Crystal record: TiTaN2 (R-3m)

TiTaN2 was modelled from TiNbN2 (P4/mmm; itself made from TiN by substitution) by rearranging the Ti and Nb atoms into a pattern of space group R-3m, then replacing Nb by Ta.

The DFT code relaxed the cell in PBE, with the DFT code's soft PAW datasets, plane waves to 420 eV, Gaussian smearing of 0.1 eV. A copy was also relaxed with the machine-learned potential MACE-MPA-0 and r2SCAN.

Computing times, on virtual CPUs of a shared Intel Xeon (Granite Rapids) server
Method | k-points | One run
PBE | 15×15×15 | 39 s on 1 CPU
r2SCAN | 15×15×15 | 88 s on 1 CPU
MACE-MPA-0 | n/a | under 1 s on 1 CPU
One run is the wall time to compute the 4-atom cell from scratch, at fixed geometry with those k-points, plus any analysis of its bands, orbitals and charges, which differs between methods.

A machine-learned potential finds that this structure, once disturbed, distorts and gains at least 6 meV per atom. The density of states is a broadened average over interpolated bands, and can be 20% or more from the value at the Fermi level itself. The Fermi velocity is from interpolated bands, which at times puts it 10 to 20% too low.

Property | PBE | MACE-MPA-0 | r2SCAN
Formation energy (eV/atom) | −1.308 | −1.395 | −1.495
Volume per atom (Å³) | 10.20 | 10.10 | 10.07
Bulk modulus (GPa) | 297 | 270 | n/a
Density of states at E_F (states/eV per atom) | 0.43 | n/a | 0.41
Shear modulus (GPa) | 162 | 101 | n/a
Debye temperature from elasticity (K) | 602 | 478 | n/a
Highest phonon at Γ (cm⁻¹) | 536 | 499 | n/a
Mean Fermi velocity (10⁵ m/s) | 7.9 | n/a | 8.2

It has no band gap in PBE, and the states at the Fermi level are mainly Ti d and Ta d.

At 0 K, PBE finds no imaginary vibration at the zone centre, though MACE-MPA-0 finds it unstable, with imaginary vibration in a supercell of 32 atoms (down to 72i cm⁻¹).

The crystal is trigonal (R-3m). Its primitive cell in POSCAR format:
TiTaN2
1.0
-1.5303 2.1642 -1.5303
-1.5303 -2.1642 1.5303
1.5303 2.1826 4.617
N Ti Ta
2 1 1
Direct
0.4944 0.7472 0.2416
0.5056 0.2528 0.7584
0 0 0
0 0.5 0.5